Relaxed structures: ScTe

In ScTe, one Te atom in 16 (site 2 of 2) was replaced by B or N. All runs used one cell of 32 atoms, in which the atoms and the lattice relaxed.

B substituting for Te (site 2 of 2) in ScTe (P63/mmc), 1 in 16, relaxed in r2SCAN:
{"group": "P-6m2", "cell": {"a": 8.201, "c": 13.737}, "sites": [["B", "1a", 0, 0, 0], ["Sc", "2g", 0, 0, 0.3688], ["Sc", "2i", "2/3", "1/3", 0.1294], ["Sc", "6n", 0.0118, 0.5059, 0.3705], ["Sc", "6n", 0.1372, 0.2745, 0.1129], ["Te", "1f", "2/3", "1/3", 0.5], ["Te", "2h", "1/3", "2/3", 0.2324], ["Te", "3j", 0.5015, 0.003, 0], ["Te", "3k", 0.167, 0.334, 0.5], ["Te", "6n", 0.3359, 0.168, 0.2517]]}

B substituting for Te (site 2 of 2) in ScTe (P63/mmc), 1 in 16, relaxed in PBEsol:
{"group": "P-6m2", "cell": {"a": 8.051, "c": 13.62}, "sites": [["B", "1a", 0, 0, 0], ["Sc", "2g", 0, 0, 0.3681], ["Sc", "2i", "2/3", "1/3", 0.1301], ["Sc", "6n", 0.016, 0.508, 0.3683], ["Sc", "6n", 0.1387, 0.2773, 0.114], ["Te", "1f", "2/3", "1/3", 0.5], ["Te", "2h", "1/3", "2/3", 0.2262], ["Te", "3j", 0.5014, 0.0028, 0], ["Te", "3k", 0.1673, 0.3345, 0.5], ["Te", "6n", 0.3362, 0.1681, 0.2518]]}

B substituting for Te (site 2 of 2) in ScTe (P63/mmc), 1 in 16, relaxed in HSE06:
{"group": "P-6m2", "cell": {"a": 8.148, "c": 13.707}, "sites": [["B", "1a", 0, 0, 0], ["Sc", "2g", 0, 0, 0.3688], ["Sc", "2i", "2/3", "1/3", 0.13], ["Sc", "6n", 0.014, 0.507, 0.3706], ["Sc", "6n", 0.1363, 0.2727, 0.1131], ["Te", "1f", "2/3", "1/3", 0.5], ["Te", "2h", "1/3", "2/3", 0.2297], ["Te", "3j", 0.5017, 0.0033, 0], ["Te", "3k", 0.1671, 0.3342, 0.5], ["Te", "6n", 0.3366, 0.1683, 0.2524]]}

N substituting for Te (site 2 of 2) in ScTe (P63/mmc), 1 in 16, relaxed in r2SCAN:
{"group": "P-6m2", "cell": {"a": 8.152, "c": 13.711}, "sites": [["N", "1a", 0, 0, 0], ["Sc", "2g", 0, 0, 0.3656], ["Sc", "2i", "2/3", "1/3", 0.1275], ["Sc", "6n", 0.0117, 0.5059, 0.3702], ["Sc", "6n", 0.1314, 0.2628, 0.1101], ["Te", "1f", "2/3", "1/3", 0.5], ["Te", "2h", "1/3", "2/3", 0.2311], ["Te", "3j", 0.5007, 0.0014, 0], ["Te", "3k", 0.1662, 0.3324, 0.5], ["Te", "6n", 0.3362, 0.1681, 0.2502]]}

N substituting for Te (site 2 of 2) in ScTe (P63/mmc), 1 in 16, relaxed in PBEsol:
{"group": "P-6m2", "cell": {"a": 8.0, "c": 13.619}, "sites": [["N", "1a", 0, 0, 0], ["Sc", "2g", 0, 0, 0.367], ["Sc", "2i", "2/3", "1/3", 0.128], ["Sc", "6n", 0.0155, 0.5078, 0.3681], ["Sc", "6n", 0.1326, 0.2652, 0.1107], ["Te", "1f", "2/3", "1/3", 0.5], ["Te", "2h", "1/3", "2/3", 0.2245], ["Te", "3j", 0.5005, 0.0009, 0], ["Te", "3k", 0.1668, 0.3337, 0.5], ["Te", "6n", 0.3357, 0.1679, 0.2504]]}

N substituting for Te (site 2 of 2) in ScTe (P63/mmc), 1 in 16, relaxed in HSE06:
{"group": "P-6m2", "cell": {"a": 8.1, "c": 13.669}, "sites": [["N", "1a", 0, 0, 0], ["Sc", "2g", 0, 0, 0.3645], ["Sc", "2i", "2/3", "1/3", 0.1276], ["Sc", "6n", 0.0131, 0.5066, 0.3701], ["Sc", "6n", 0.1311, 0.2623, 0.1105], ["Te", "1f", "2/3", "1/3", 0.5], ["Te", "2h", "1/3", "2/3", 0.2286], ["Te", "3j", 0.5006, 0.0013, 0], ["Te", "3k", 0.1661, 0.3322, 0.5], ["Te", "6n", 0.3372, 0.1686, 0.2505]]}
